Relaxed structures from a DFT study of interstitial Ru in As2Se3 (C2/m)

They can include metastable forms and reference structures, such as a clean host or a free molecule. Learned potentials proposed many of the starting structures, and made any amorphous part.

A periodic cell (As40RuSe60, charge -2), relaxed in r2SCAN+rVV10:
101
Lattice="-13.6814 0 -0.0324 -6.0329 9.333 -9.487 -6.0329 -9.333 -9.487" pbc="T T T"
Se -13.944 -0.015 -18.677
As -16.333 0.035 -17.729
Se -11.884 -1.873 -16.283
Se -18.712 -0.01 -16.326
Se -11.868 1.855 -16.264
Se -22.314 0.016 -15.852
Se -15.508 1.87 -15.78
Se -15.389 -1.782 -15.674
As -10.963 -3.736 -14.892
As -10.874 0.001 -14.922
As -17.773 1.844 -14.937
As -10.838 3.714 -14.857
As -17.596 -1.74 -14.736
As -21.053 -1.916 -13.691
As -14.078 -3.625 -13.614
As -14.148 0 -13.562
As -20.96 1.864 -13.605
As -14.108 3.725 -13.594
Se -16.376 -3.721 -12.786
Se -9.515 1.838 -12.675
Se -9.593 5.578 -12.672
Se -9.571 -1.862 -12.617
Se -16.374 0.066 -12.583
Se -16.348 3.716 -12.642
Se -9.636 -5.591 -12.547
Se -13.186 -5.545 -12.315
Se -20.029 -3.761 -12.313
Se -19.988 -0.021 -12.255
Se -13.116 1.882 -12.215
Se -19.997 3.752 -12.236
Se -13.109 5.553 -12.201
Se -13.129 -1.781 -12.146
As -15.573 -5.596 -10.885
As -8.762 -7.453 -10.806
As -8.784 -3.755 -10.83
As -15.606 -1.846 -10.807
As -8.678 -0.028 -10.796
As -15.554 1.898 -10.806
As -8.828 3.693 -10.757
As -15.54 5.574 -10.806
As -8.87 7.489 -10.727
Se -11.2 7.821 -10.024
Se -17.933 -5.608 -9.875
Se -11.168 3.44 -9.884
Se -11.089 -3.715 -9.772
Se -17.946 -1.858 -9.823
Se -17.903 1.913 -9.8
Se -17.911 5.588 -9.826
Se -11.13 -7.402 -9.736
Se -11.022 0.01 -9.693
Se -14.709 -7.435 -9.277
Se -7.875 -5.63 -9.191
Se -14.729 -3.733 -9.18
Se -7.839 -1.871 -9.17
Se -14.73 -0.048 -9.183
Se -7.82 1.866 -9.189
Se -14.649 3.75 -9.226
Se -14.717 7.512 -9.231
Se -8.251 5.59 -9.043
As -10.718 5.525 -8.391
As -17.071 -7.495 -8.308
As -17.049 7.525 -8.296
As -17.042 -3.772 -8.201
As -10.174 -1.896 -8.172
As -17.068 -0.024 -8.204
As -17.022 3.735 -8.182
As -10.209 -5.605 -8.144
As -10.127 1.824 -8.105
Se -12.675 1.714 -6.936
Se -5.716 3.711 -6.861
Se -12.669 -5.576 -6.772
Se -12.642 -1.897 -6.75
Se -13.268 5.443 -6.757
Se -5.834 -3.757 -6.712
Se -5.817 0.004 -6.711
Se -16.276 -5.607 -6.361
Se -16.278 -1.886 -6.354
Se -16.227 1.846 -6.358
Se -9.4 -3.751 -6.257
Se -9.42 -0.009 -6.262
Se -8.971 3.778 -6.229
Se -16.32 5.621 -6.186
Ru -10.84 5.376 -6.049
As -11.627 -3.74 -5.357
As -11.7 -0.007 -5.413
As -4.761 1.84 -5.37
As -12.444 3.675 -5.408
As -4.806 -1.895 -5.339
As -8.345 2.173 -4.452
As -15.056 3.708 -4.151
As -14.988 -3.744 -4.111
As -8.019 -1.844 -4.083
As -14.92 -0.031 -4.122
Se -3.498 0.004 -3.26
Se -10.298 -1.867 -3.214
Se -10.416 1.959 -3.235
Se -13.951 -1.902 -2.767
Se -7.159 -0.052 -2.727
Se -14.028 1.846 -2.699
As -9.435 0.031 -1.497
Se -11.93 -0.026 -0.343

A periodic cell (As40RuSe60, charge -2), relaxed in r2SCAN+rVV10:
101
Lattice="-13.6814 0 -0.0324 -6.0329 9.333 -9.487 -6.0329 -9.333 -9.487" pbc="T T T"
Se -13.752 -0.003 -18.713
As -16.089 -0.015 -17.621
Ru -23.877 -0.004 -16.354
Se -11.937 -2.019 -16.267
Se -18.439 -0.005 -16.342
Se -11.945 2.027 -16.239
Se -15.319 -1.89 -15.821
Se -15.318 1.877 -15.818
Se -21.576 0.003 -15.725
As -10.922 -3.803 -14.909
As -17.549 -1.883 -14.888
As -17.549 1.877 -14.892
As -10.932 3.813 -14.901
As -10.802 0.005 -14.052
As -21.025 -1.762 -13.974
As -21.022 1.76 -13.968
As -14.007 -3.786 -13.595
As -13.97 -0.015 -13.622
As -14.023 3.764 -13.637
Se -9.551 -1.834 -12.912
Se -9.538 1.839 -12.901
Se -16.271 -3.729 -12.764
Se -16.267 3.729 -12.752
Se -9.44 -5.626 -12.658
Se -16.223 -0.004 -12.739
Se -9.455 5.641 -12.665
Se -19.951 -0.007 -12.543
Se -13.061 5.632 -12.264
Se -13.063 -5.648 -12.221
Se -19.968 -3.844 -12.16
Se -13.077 -1.914 -12.179
Se -13.079 1.908 -12.203
Se -19.981 3.861 -12.164
As -15.525 -1.856 -10.866
As -15.52 1.852 -10.876
As -8.676 -7.515 -10.818
As -15.653 -5.608 -10.826
As -8.559 -3.83 -10.828
As -8.641 0.003 -10.769
As -8.563 3.826 -10.838
As -15.636 5.598 -10.831
As -8.684 7.506 -10.822
Se -17.961 -5.375 -10.062
Se -17.94 5.367 -10.058
Se -17.904 -1.782 -9.908
Se -11.013 -0.001 -9.869
Se -17.896 1.784 -9.914
Se -10.999 -7.5 -9.81
Se -11.084 -3.75 -9.769
Se -11.09 3.748 -9.766
Se -11.011 7.492 -9.812
Se -7.808 -5.507 -9.209
Se -14.732 -3.74 -9.227
Se -7.802 -1.827 -9.23
Se -14.647 -0.002 -9.236
Se -7.8 1.84 -9.248
Se -14.718 3.736 -9.231
Se -7.805 5.51 -9.224
Se -14.794 -7.469 -9.091
Se -14.779 7.47 -9.094
As -17.116 -3.692 -8.377
As -17.098 3.69 -8.373
As -10.216 -5.559 -8.212
As -10.196 -1.898 -8.218
As -17.003 0.004 -8.237
As -10.202 1.907 -8.221
As -10.215 5.556 -8.214
As -17.197 -7.313 -8.037
As -17.185 7.309 -8.044
Se -12.563 -5.631 -6.756
Se -5.856 -3.655 -6.817
Se -5.805 0.007 -6.838
Se -5.846 3.665 -6.826
Se -12.56 5.619 -6.76
Se -12.569 -1.874 -6.742
Se -12.563 1.87 -6.747
Se -16.306 -5.538 -6.359
Se -9.364 -3.721 -6.358
Se -16.265 -1.87 -6.368
Se -16.262 1.869 -6.363
Se -9.36 3.72 -6.366
Se -16.298 5.528 -6.361
Se -9.354 0.003 -6.321
As -4.823 -1.848 -5.458
As -4.822 1.861 -5.457
As -11.543 -0.002 -5.353
As -11.55 -3.689 -5.337
As -11.545 3.692 -5.341
As -14.883 0.003 -4.181
As -14.85 -3.747 -4.106
As -8.079 -1.837 -4.1
As -8.079 1.828 -4.085
As -14.828 3.752 -4.094
Se -10.35 -1.894 -3.255
Se -10.351 1.885 -3.248
Se -3.434 0.009 -3.121
Se -13.87 -1.806 -2.812
Se -13.856 1.807 -2.812
Se -7.108 -0.005 -2.699
As -9.63 -0.006 -1.014
Se -11.998 -0.011 -0.129

A periodic cell (As20RuSe30, charge -2), relaxed in r2SCAN+rVV10 with forces of up to 0.12 eV/Å left:
51
Lattice="-0.8078 0 9.4708 6.8407 -9.333 0.0162 6.8407 9.333 0.0162" pbc="T T T"
Se 5.057 -1.996 0.232
Se 4.901 5.509 0.235
Se 4.868 -5.667 0.265
Se 5.087 1.571 0.315
Se 11.688 0.031 0.352
As 9.31 3.724 1.221
As 9.412 -3.902 1.306
As 9.356 -0.071 1.342
As 2.61 1.894 1.252
As 2.692 -1.878 1.469
Se 6.916 -0.099 2.743
Se 7.001 3.727 2.685
Se 7.252 7.451 2.728
Se 7.074 -3.781 2.813
Se 7.202 -7.545 2.907
Se 10.079 1.809 3.035
Se 3.543 -3.862 3.083
Se 10.176 -1.77 3.055
Se 3.515 3.71 3.089
Se 3.595 -0.05 3.329
As 7.879 1.869 4.032
As 7.988 -1.886 4.097
As 8.198 5.601 4.074
As 8.204 -5.695 4.186
As 1.437 0.005 4.324
As 5.162 5.934 5.175
As 4.737 -1.952 5.285
As 5.035 -5.649 5.42
As 11.634 0.177 5.414
Se 9.772 -3.675 6.013
As 4.986 1.908 5.976
Se 9.566 3.648 6.061
Se 2.493 -2.001 6.171
Se 2.486 1.768 6.158
Se 9.379 -0.009 6.259
Se 6.532 4.49 6.548
Se 5.884 7.736 6.647
Se 5.794 -3.791 6.786
Se 5.748 -0.304 6.788
Se 5.782 -7.469 6.916
As 3.21 3.882 7.769
Ru 5.325 3.02 8.018
As 9.996 1.902 8.074
As 3.292 -3.772 8.195
As 10.136 -1.859 8.253
As 3.328 -0.152 8.285
Se 7.812 -2.021 9.031
Se 7.6 2.011 8.963
Se 0.986 -0.076 9.228
Se 7.782 5.714 9.257
Se 7.503 -5.731 9.448

A periodic cell (As40RuSe60, charge -2), relaxed in r2SCAN+rVV10:
101
Lattice="-13.6814 0 -0.0324 -6.0329 9.333 -9.487 -6.0329 -9.333 -9.487" pbc="T T T"
Se -13.863 0.004 -18.595
As -16.171 0.009 -17.576
Se -11.789 -1.957 -16.319
Se -18.637 0.019 -16.165
Se -11.675 1.931 -16.089
Se -15.404 1.852 -15.869
Se -22.157 0.028 -15.785
Se -15.408 -1.85 -15.74
As -10.934 -3.72 -14.914
As -17.621 -1.839 -14.768
As -17.638 1.906 -14.84
As -10.659 3.767 -14.806
As -10.547 0.16 -14.548
As -14.125 -3.772 -13.656
As -20.99 -1.994 -13.719
As -14.087 -0.03 -13.648
As -13.823 3.713 -13.558
As -20.792 1.876 -13.135
Se -9.576 -1.987 -12.832
Se -9.613 1.751 -12.841
Se -16.113 3.758 -12.822
Se -9.088 5.646 -12.824
Se -9.543 -5.688 -12.665
Se -16.344 -3.762 -12.694
Se -16.323 0.024 -12.707
Se -19.141 4.442 -12.558
Se -13.112 -5.625 -12.26
Se -19.99 -3.815 -12.307
Se -13.098 -1.878 -12.291
Se -20.022 -0.303 -12.216
Se -13.048 1.811 -12.169
Se -12.941 5.595 -12.169
Ru -20.277 2.932 -11.121
As -8.669 3.916 -11.039
As -15.628 1.929 -10.909
As -8.774 -7.465 -10.822
As -15.538 -5.647 -10.806
As -8.756 -3.795 -10.804
As -15.566 -1.887 -10.812
As -8.677 -0.11 -10.699
As -15.501 5.652 -10.694
As -8.666 7.514 -10.729
Se -18.017 1.959 -10.069
Se -17.905 -1.951 -9.913
Se -10.998 7.404 -9.87
Se -11.054 -7.493 -9.805
Se -17.873 -5.655 -9.804
Se -11.085 -3.732 -9.786
Se -17.857 5.719 -9.813
Se -11.095 -0.002 -9.734
Se -11.407 3.705 -9.531
Se -14.631 -7.476 -9.182
Se -7.82 -5.583 -9.247
Se -14.662 -3.743 -9.229
Se -7.836 -1.944 -9.234
Se -14.786 0.007 -9.196
Se -7.712 1.588 -9.198
Se -7.93 5.472 -9.225
Se -14.8 3.697 -9.108
Se -14.616 7.468 -9.148
As -17.117 -0.056 -8.274
As -17.164 3.738 -8.256
As -10.175 -5.596 -8.195
As -17.02 -3.78 -8.216
As -10.301 1.916 -8.247
As -10.313 5.494 -8.222
As -16.983 -7.466 -8.106
As -10.182 -1.865 -8.118
As -17.122 7.477 -8.063
Se -12.537 -5.582 -6.796
Se -5.743 -3.744 -6.789
Se -12.52 -1.874 -6.773
Se -5.912 -0.104 -6.803
Se -5.945 3.633 -6.802
Se -12.548 1.81 -6.705
Se -12.638 5.627 -6.621
Se -16.299 -1.743 -6.511
Se -16.397 1.84 -6.455
Se -16.121 -5.556 -6.39
Se -9.254 -3.771 -6.44
Se -16.336 5.468 -6.37
Se -9.336 -0.058 -6.272
Se -9.39 3.735 -6.281
As -4.839 -1.863 -5.458
As -4.946 1.829 -5.48
As -11.443 -3.762 -5.417
As -11.531 -0.048 -5.324
As -11.582 3.728 -5.304
As -14.553 -3.364 -4.274
As -14.947 3.7 -4.155
As -7.981 -1.899 -4.069
As -14.862 0.153 -4.112
As -8.085 1.824 -4.127
Se -10.217 -1.914 -3.179
Se -3.425 -0.01 -3.155
Se -10.301 1.827 -3.189
Se -13.766 -1.573 -2.786
Se -7.033 -0.01 -2.732
Se -13.891 1.948 -2.743
As -9.487 -0.057 -1.223
Se -11.839 -0.004 -0.249

A periodic cell (As20RuSe30, charge -4), relaxed in r2SCAN+rVV10 with forces of up to 0.12 eV/Å left:
51
Lattice="-0.8078 0 9.4708 6.8407 -9.333 0.0162 6.8407 9.333 0.0162" pbc="T T T"
Se 5.082 1.806 0.155
Se 5.127 5.676 0.227
Se 4.996 -5.571 0.334
Se 11.846 -0.016 0.356
Se 4.959 -2.007 0.563
As 9.682 -3.783 1.16
As 2.753 1.872 1.191
As 2.634 -1.847 1.383
As 9.499 0.216 1.542
As 9.352 3.75 1.572
Se 6.823 3.409 2.254
Se 7.097 -0.14 2.732
Se 7.218 -7.395 2.753
Se 7.183 -3.88 2.798
Se 6.94 7.667 2.858
Se 10.478 1.917 2.994
Se 3.517 -0.077 3.133
Se 10.324 -1.729 3.235
Se 3.683 3.636 3.197
Se 2.993 -3.878 3.353
As 7.997 -1.865 4.053
As 1.284 0.069 4.074
As 8.263 -5.582 4.159
As 7.697 2.43 4.378
Ru 5.962 4.303 4.389
As 7.689 5.872 4.545
As 4.612 6.1 5.089
As 5.529 1.724 5.27
As 11.502 0.206 5.37
As 4.714 -5.592 5.457
As 4.932 -1.908 5.456
Se 9.423 -3.763 6.208
Se 2.649 -1.826 6.238
Se 9.321 0.076 6.32
Se 2.595 1.777 6.412
Se 9.354 3.735 6.464
Se 5.782 7.682 6.588
Se 5.783 -7.389 6.736
Se 5.842 -3.816 6.741
Se 5.923 3.542 6.785
Se 5.968 -0.279 6.91
As 3.468 3.558 7.875
As 3.343 0.041 7.998
As 10.189 -1.77 8.252
As 10.123 1.929 8.281
As 3.317 -3.739 8.401
Se 1.038 -0.007 9.145
Se 7.894 -5.604 9.219
Se 7.906 -2.024 9.155
Se 7.816 1.789 9.176
Se 7.811 5.639 9.175

A periodic cell (As40RuSe60, charge -4), relaxed in r2SCAN+rVV10:
101
Lattice="-13.6814 0 -0.0324 -6.0329 9.333 -9.487 -6.0329 -9.333 -9.487" pbc="T T T"
Se -13.802 0.055 -18.765
As -16.22 0.16 -17.445
Se -18.568 -0.152 -16.291
Se -11.737 1.906 -16.276
Se -11.835 -1.805 -16.226
Se -22.236 -0.001 -15.928
Se -15.278 1.901 -15.945
Se -15.368 -1.85 -15.666
As -10.823 -3.719 -14.853
As -17.677 -1.894 -14.892
As -10.767 0.011 -14.894
As -10.733 3.774 -14.863
As -18.162 2.219 -14.633
As -14.165 -3.707 -13.732
As -14.195 0.015 -13.707
As -20.403 1.625 -13.747
As -20.94 -1.936 -13.641
As -14.062 3.753 -13.585
Se -9.581 -5.578 -12.812
Se -9.534 -1.833 -12.785
Se -9.463 5.582 -12.787
Se -16.338 -3.739 -12.689
Se -16.379 0.058 -12.685
Se -16.289 3.77 -12.616
Se -9.617 1.834 -12.546
Se -13.079 -5.607 -12.326
Se -19.967 -3.79 -12.314
Se -13.144 -1.815 -12.334
Se -19.858 3.476 -12.281
Se -19.877 -0.256 -12.182
Se -13.129 1.889 -12.246
Se -13.012 5.582 -12.228
As -8.653 3.61 -11.13
As -8.828 0.069 -10.954
As -15.501 -5.614 -10.866
As -15.561 -1.836 -10.877
As -15.544 1.884 -10.862
As -15.522 5.624 -10.811
As -8.752 -7.452 -10.698
As -8.785 -3.764 -10.65
As -8.688 7.517 -10.745
Se -17.85 -5.583 -9.89
Se -17.912 -1.91 -9.906
Se -17.921 1.886 -9.918
Se -17.869 5.636 -9.943
Se -11.121 -3.707 -9.786
Se -11.094 0.032 -9.775
Se -11.06 3.738 -9.764
Se -11.016 7.375 -9.83
Se -11.066 -7.572 -9.74
Se -14.649 -7.487 -9.262
Se -7.818 1.845 -9.312
Se -7.82 -5.603 -9.248
Se -14.665 -3.692 -9.231
Se -14.728 -0.009 -9.192
Se -7.771 5.707 -9.249
Se -7.923 -2.006 -9.081
Se -14.711 3.726 -9.148
Se -14.665 7.483 -9.135
As -16.99 -3.712 -8.274
As -17.097 0.035 -8.291
As -10.133 1.887 -8.294
As -17.059 3.745 -8.261
As -10.118 5.584 -8.345
As -17.01 -7.465 -8.245
As -16.999 7.502 -8.238
As -10.261 -1.926 -8.126
As -10.279 -5.641 -7.903
Se -12.82 -5.928 -7.238
Se -12.602 1.907 -6.777
Se -12.576 5.539 -6.764
Se -5.777 -3.773 -6.737
Se -12.724 -1.721 -6.694
Se -5.839 0.018 -6.747
Se -5.826 3.762 -6.716
Se -16.287 -1.762 -6.476
Se -16.276 1.886 -6.451
Se -16.119 -5.6 -6.371
Se -16.267 5.614 -6.415
Se -9.386 -0.054 -6.287
Se -9.314 3.708 -6.254
Se -9.708 -3.834 -6.226
As -4.807 -1.823 -5.412
As -11.648 0.062 -5.412
As -11.585 3.73 -5.399
As -4.762 1.906 -5.329
Ru -13.627 -5.021 -5.149
As -11.899 -3.495 -4.976
As -15.004 -3.251 -4.421
As -14.912 0.144 -4.173
As -8.053 1.885 -4.196
As -14.97 3.753 -4.202
As -7.974 -1.859 -4.102
Se -3.49 0.028 -3.31
Se -10.189 -1.848 -3.151
Se -10.257 1.847 -3.181
Se -13.877 -1.689 -2.84
Se -6.985 0.001 -2.776
Se -13.911 1.96 -2.827
As -9.45 0.015 -1.351
Se -11.809 0.036 -0.426

A periodic cell (As40RuSe60, charge -4), relaxed in r2SCAN+rVV10:
101
Lattice="-13.6814 0 -0.0324 -6.0329 9.333 -9.487 -6.0329 -9.333 -9.487" pbc="T T T"
Se -13.876 -0.137 -18.817
As -16.194 -0.175 -17.718
Se -11.935 -1.939 -16.257
Se -11.899 1.719 -16.304
Se -18.637 -0.159 -16.203
Se -22.38 -0.066 -15.881
Se -15.385 -1.929 -15.789
Se -15.397 1.788 -15.677
As -10.933 -3.751 -14.905
As -10.955 -0.02 -14.915
As -17.695 1.73 -14.871
As -17.613 -1.976 -14.849
As -10.671 3.861 -14.493
As -20.922 1.812 -13.669
As -14.223 3.7 -13.718
As -20.951 -1.907 -13.594
As -14.078 -0.057 -13.621
As -14.077 -3.76 -13.546
Se -9.841 5.619 -12.913
Se -9.504 -5.639 -12.676
Se -16.302 -3.753 -12.652
Se -9.509 1.809 -12.728
Se -16.42 3.628 -12.695
Se -9.505 -1.893 -12.632
Se -16.285 -0.101 -12.566
Se -19.944 3.659 -12.465
Se -19.91 -0.074 -12.29
Se -13.108 1.842 -12.314
Se -13.044 -5.623 -12.186
Se -19.933 -3.744 -12.236
Se -13.042 -1.91 -12.215
Se -13.28 5.603 -12.229
As -8.631 7.655 -11.138
As -8.787 -7.499 -10.929
As -15.65 5.598 -10.863
As -8.71 -0.118 -10.795
As -15.529 1.806 -10.81
As -8.659 3.692 -10.817
As -15.586 -5.682 -10.687
As -15.507 -1.806 -10.707
As -8.747 -3.771 -10.62
Se -17.917 1.85 -9.906
Se -11.037 3.764 -9.887
Se -18.023 5.587 -9.882
Se -11.033 -7.481 -9.775
Se -17.901 -5.576 -9.78
Se -17.859 -1.884 -9.783
Se -10.991 -0.037 -9.756
Se -11.095 -3.83 -9.694
Se -11.13 7.452 -9.746
Se -7.795 1.931 -9.275
Se -7.832 5.529 -9.26
Se -14.753 -7.557 -9.164
Se -7.796 -1.883 -9.205
Se -14.644 0.082 -9.241
Se -14.744 3.779 -9.206
Se -14.765 7.408 -9.178
Se -7.868 -5.595 -9.1
Se -14.621 -3.75 -8.901
As -10.146 5.57 -8.391
As -17.087 3.747 -8.267
As -17.248 -7.574 -8.179
As -10.261 -5.68 -8.16
As -17.204 0.063 -8.162
As -17.117 7.43 -8.241
As -16.982 -3.704 -8.047
As -10.044 1.825 -8.037
As -10.197 -1.672 -7.941
Se -12.793 -6.168 -7.033
Se -12.755 -1.406 -7.029
Se -5.79 0.124 -6.948
Se -12.655 2.011 -6.751
Se -5.888 3.769 -6.786
Se -12.644 5.565 -6.704
Ru -12.964 -3.802 -6.516
Se -5.758 -3.74 -6.488
Se -9.223 0.063 -6.464
Se -16.324 1.915 -6.389
Se -16.334 5.593 -6.383
Se -16.231 -5.656 -6.287
Se -16.25 -1.805 -6.305
Se -9.36 3.694 -6.245
Se -9.324 -3.688 -6.139
As -4.902 1.863 -5.49
As -11.599 3.778 -5.338
As -12.107 0.127 -5.248
As -4.668 -2.034 -5.051
As -14.624 -3.828 -4.968
As -11.391 -3.744 -4.881
As -14.47 0.121 -4.335
As -8.17 -1.885 -4.124
As -14.906 3.767 -4.124
As -8.024 1.878 -4.021
Se -10.392 -1.737 -3.165
Se -3.597 0.056 -3.067
Se -10.268 1.915 -3.071
Se -13.951 -1.742 -2.909
Se -13.839 1.978 -2.778
Se -7.119 0.005 -2.632
As -9.516 0.02 -1.312
Se -11.952 0.001 -0.369

A periodic cell (As20RuSe30, charge -4), relaxed in r2SCAN+rVV10 with forces of up to 0.12 eV/Å left:
51
Lattice="-0.8078 0 9.4708 6.8407 -9.333 0.0162 6.8407 9.333 0.0162" pbc="T T T"
Se 5.108 -1.787 0.135
Se 5.124 -5.641 0.202
Se 11.824 0.055 0.37
Se 4.992 5.602 0.373
Se 4.978 2.028 0.619
As 9.676 3.831 1.141
As 2.755 -1.821 1.158
As 2.656 1.836 1.408
As 9.314 -3.792 1.547
As 9.488 -0.218 1.582
Se 6.81 -3.406 2.247
Se 7.064 0.166 2.721
Se 6.904 -7.669 2.833
Se 7.186 3.916 2.806
Se 7.236 7.405 2.753
Se 10.522 -1.895 2.999
Se 3.682 -3.605 3.206
Se 3.501 0.105 3.152
Se 10.303 1.755 3.26
Se 2.943 3.879 3.367
As 1.258 -0.063 4.074
As 7.949 1.879 4.051
As 8.278 5.596 4.188
Ru 5.916 -4.297 4.388
As 7.808 -2.6 4.401
As 7.631 -5.925 4.519
As 4.568 -6.098 5.088
As 5.664 -1.778 5.237
As 11.438 -0.2 5.321
As 5.028 1.921 5.51
As 4.727 5.602 5.476
Se 2.726 1.878 6.225
Se 9.396 3.783 6.209
Se 9.283 -0.08 6.324
Se 2.708 -1.734 6.357
Se 9.373 -3.744 6.515
Se 5.742 -7.67 6.565
Se 5.788 7.428 6.698
Se 5.943 -3.582 6.801
Se 5.876 3.863 6.789
Se 5.982 0.295 7.003
As 3.499 -3.537 7.863
As 3.406 -0.017 7.967
As 10.162 1.783 8.246
As 10.127 -1.905 8.302
As 3.357 3.75 8.437
Se 1.051 0.028 9.132
Se 7.829 -5.612 9.184
Se 7.818 -1.762 9.186
Se 7.891 2.057 9.175
Se 7.891 5.652 9.205

A periodic cell (As40RuSe60, charge -4), relaxed in r2SCAN+rVV10:
101
Lattice="-13.6814 0 -0.0324 -6.0329 9.333 -9.487 -6.0329 -9.333 -9.487" pbc="T T T"
Se -13.929 0.018 -18.675
As -16.298 -0.031 -17.762
Se -18.717 -0.01 -16.253
Se -11.783 -1.901 -16.231
Se -11.912 1.739 -16.148
Se -15.473 1.766 -15.962
Se -15.467 -1.87 -15.921
Se -22.254 0.062 -15.8
As -10.827 -0.049 -14.877
As -17.669 1.828 -14.915
As -10.764 -3.725 -14.849
As -17.634 -1.885 -14.83
As -11.094 3.517 -14.431
As -14.196 3.251 -13.901
As -14.162 -3.741 -13.668
As -20.911 -1.884 -13.705
As -14.093 -0.12 -13.63
As -20.831 1.863 -13.596
Se -16.42 -3.733 -12.82
Se -16.351 -0.016 -12.805
Se -16.309 3.754 -12.81
Se -9.501 -5.577 -12.679
Se -9.43 -1.834 -12.652
Se -9.369 1.859 -12.622
Se -9.451 5.563 -12.602
Se -13.134 -5.537 -12.3
Se -19.919 -3.714 -12.341
Se -13.103 -1.946 -12.293
Se -19.845 0.004 -12.27
Se -13.059 1.714 -12.292
Se -13.024 5.853 -12.271
Se -19.849 3.756 -12.236
As -15.502 5.734 -11.148
As -8.72 -7.497 -10.877
As -8.653 -3.701 -10.853
As -8.696 7.446 -10.85
As -8.629 -0.003 -10.819
As -8.683 3.717 -10.794
As -15.62 -5.556 -10.668
As -15.574 -1.875 -10.706
As -15.516 1.816 -10.748
Se -11.077 -7.418 -9.887
Se -11.003 -3.73 -9.871
Se -10.988 -0.026 -9.884
Se -11.023 3.698 -9.916
Se -11.083 7.437 -9.899
Se -17.959 -5.61 -9.806
Se -17.893 -1.746 -9.756
Se -17.842 1.965 -9.833
Se -17.901 5.599 -9.776
Se -14.649 -3.727 -9.26
Se -7.799 -1.839 -9.253
Se -14.592 -0.041 -9.286
Se -14.613 3.64 -9.258
Se -14.667 7.492 -9.326
Se -7.826 -5.64 -9.229
Se -14.771 -7.324 -9.095
Se -7.816 1.864 -9.113
Se -7.869 5.621 -9.128
As -16.955 3.764 -8.358
As -10.145 -5.617 -8.264
As -16.985 7.465 -8.304
As -10.17 -1.859 -8.227
As -10.145 1.844 -8.204
As -10.219 5.606 -8.243
As -17.109 -7.398 -8.135
As -17.016 -0.168 -7.968
As -17.114 -3.696 -7.923
Se -5.968 -3.402 -7.235
Se -12.528 -1.898 -6.797
Se -5.677 0.148 -6.783
Se -12.607 -5.551 -6.726
Se -12.635 1.821 -6.749
Se -5.723 3.793 -6.72
Se -12.664 5.592 -6.727
Se -16.08 -1.9 -6.466
Se -9.251 -3.732 -6.352
Se -9.353 0.011 -6.415
Se -9.419 3.736 -6.385
Se -16.144 5.635 -6.25
Se -16.555 -5.489 -6.241
Se -16.164 1.86 -6.174
As -11.5 -3.779 -5.36
As -11.569 -0.006 -5.421
As -4.791 1.895 -5.362
As -11.62 3.736 -5.368
Ru -6.802 -4.299 -5.147
As -5.294 -2.202 -5.139
As -15.025 -0.002 -4.25
As -14.989 3.711 -4.286
As -7.536 -1.628 -4.247
As -14.87 -3.752 -4.113
As -8.085 1.946 -4.142
Se -10.351 1.854 -3.3
Se -3.523 -0.058 -3.184
Se -10.432 -1.826 -3.071
Se -13.961 1.821 -2.873
Se -13.945 -1.893 -2.774
Se -7.025 0.26 -2.677
As -9.626 -0.058 -1.477
Se -11.903 -0.026 -0.296

A periodic cell (As40RuSe60, charge -3, net moment 1 μB), relaxed in r2SCAN+rVV10:
101
Lattice="-13.6814 0 -0.0324 -6.0329 9.333 -9.487 -6.0329 -9.333 -9.487" pbc="T T T"
Se -13.835 0.017 -18.724
As -16.216 0.06 -17.751
Se -18.631 -0.041 -16.263
Se -11.847 -1.826 -16.245
Se -11.823 1.951 -16.121
Se -15.367 1.837 -15.875
Se -15.398 -1.899 -15.839
Se -22.28 -0.008 -15.779
As -10.77 -3.751 -14.875
As -17.626 -1.879 -14.9
As -10.875 -0.005 -14.868
As -17.556 1.767 -14.827
As -11.292 3.636 -14.383
As -21.016 1.856 -13.77
As -14.107 -0.038 -13.695
As -13.755 3.775 -13.691
As -14.101 -3.753 -13.608
As -20.882 -1.89 -13.639
Se -9.495 -5.633 -12.768
Se -16.325 -0.019 -12.836
Se -16.496 3.763 -12.816
Se -16.333 -3.741 -12.665
Se -9.463 -1.854 -12.654
Se -9.299 5.5 -12.713
Se -9.508 1.855 -12.641
Se -19.901 -0.015 -12.37
Se -19.927 -3.727 -12.277
Se -13.066 -1.876 -12.334
Se -13.102 -5.595 -12.223
Se -13.157 1.84 -12.188
Se -19.882 3.524 -12.172
Se -13.14 5.648 -12.184
As -15.699 5.654 -10.984
As -8.532 -7.432 -10.891
As -8.725 -3.69 -10.779
As -15.579 -1.937 -10.839
As -8.672 -0.083 -10.828
As -15.493 1.811 -10.787
As -8.653 3.602 -10.843
As -8.664 7.436 -10.814
As -15.549 -5.487 -10.647
Se -17.957 -1.622 -10.119
Se -11.019 3.709 -9.869
Se -11.021 7.47 -9.883
Se -11.076 -3.73 -9.782
Se -11 -0.047 -9.848
Se -17.986 5.591 -9.841
Se -11.135 -7.448 -9.733
Se -17.949 -5.626 -9.729
Se -17.937 1.792 -9.697
Se -7.839 -5.715 -9.263
Se -14.686 -3.651 -9.26
Se -7.759 -1.909 -9.291
Se -14.631 0.067 -9.289
Se -14.723 3.706 -9.276
Se -14.761 7.468 -9.282
Se -7.824 5.66 -9.201
Se -14.683 -7.41 -9.102
Se -7.817 1.835 -9.142
As -17.625 -3.626 -8.255
As -17.12 7.505 -8.322
As -10.248 -5.68 -8.182
As -17.067 -0.034 -8.224
As -10.166 1.847 -8.234
As -17.042 3.724 -8.224
As -10.167 5.598 -8.228
As -10.278 -1.893 -8.097
As -16.895 -7.267 -7.886
Se -6.099 -3.594 -7.191
Se -12.518 -1.763 -6.91
Se -12.648 1.918 -6.816
Se -12.623 5.615 -6.843
Se -5.721 -0.061 -6.748
Se -5.789 3.739 -6.747
Se -12.491 -5.626 -6.611
Se -16.246 1.84 -6.389
Se -9.409 3.74 -6.392
Se -16.237 5.612 -6.369
Se -15.985 -5.574 -6.332
Se -9.268 -3.738 -6.271
Se -15.848 -2.104 -6.306
Se -9.397 0.027 -6.331
Ru -4.057 -3.758 -5.654
As -11.672 0.016 -5.47
As -11.661 3.747 -5.472
As -4.778 1.852 -5.378
As -11.33 -3.971 -5.045
As -5.303 -1.84 -4.995
As -15.254 -0.479 -4.64
As -14.637 -3.893 -4.069
As -8.014 -1.792 -4.134
As -8.151 1.905 -4.088
As -14.862 3.697 -4.149
Se -3.728 -0.312 -3.522
Se -10.357 -1.819 -3.173
Se -10.378 1.909 -3.209
Se -13.895 -1.887 -2.905
Se -7.139 0.076 -2.702
Se -13.98 1.948 -2.716
As -9.643 0.086 -1.285
Se -11.936 0.012 -0.311
